Computed properties of TlHgInBrCl5 (P1)

This crystal was modelled from TlHgInCl6 (P312) by replacing 16.7% of the Cl by Br in an ordered pattern.

Method
Structure relaxed by r2SCAN in the program VASP. Also run on that structure: the hybrid HSE06 (VASP). Relaxed separately: PBEsol (VASP).

Computing times, on virtual CPUs of a shared Intel Xeon server
Method | k-points | One run
r2SCAN (VASP) | 4×4×4 | 4.8 min on 2 CPUs
PBEsol (VASP) | 4×4×4 | 4 min on 1 CPU
LAK (VASP) | 4×4×4 | 13 min on 2 CPUs
HSE06 (VASP) | 2×2×2 | 3.1 min on 6 CPUs
One run is the wall time to compute the 9-atom cell from scratch, at fixed geometry with those k-points, plus any analysis of its bands, orbitals and charges, which differs between methods.

Spin-orbit coupling is left out of the properties listed below, though the crystal holds Hg and Tl. The formation energy's elemental references include the Br2 molecule.

Structure
Triclinic, P1 (No. 1), with a = 6.751 Å, b = 6.825 Å, c = 6.971 Å, α = 92.2°, β = 90.5°, γ = 118.0°
Br (0.982, 0.619, 0.275)
Cl (0.659, 0.006, 0.303), (0.372, 0.335, 0.287), (0.389, 0.029, 0.720), (0.987, 0.383, 0.724), (0.622, 0.621, 0.712)
In (0.662, 0.322, 0.507)
Hg (0.331, 0.667, 0.493)
Tl (0.997, 0.018, 0.979)

Stability
At 0 K, PBEsol finds no imaginary vibration at the zone centre.

Properties
Property | Method and value
Band gap (eV) | r2SCAN gives 2.92, HSE06 gives 3.58, PBEsol gives 2.41
Formation energy (eV/atom) | r2SCAN gives −1.100, PBEsol gives −0.934
Volume per atom (Å³) | r2SCAN gives 31.46, PBEsol gives 30.50
Mean static permittivity | PBEsol gives 11.8
Bulk modulus (GPa) | r2SCAN gives 17, PBEsol gives 18

In r2SCAN the gap is indirect; the valence edge is mainly Cl p and Tl s; the conduction edge is mainly Hg s and Cl p. Local-orbital LDA in the program SIESTA disagrees on the volume per atom, giving 27.62 Å³.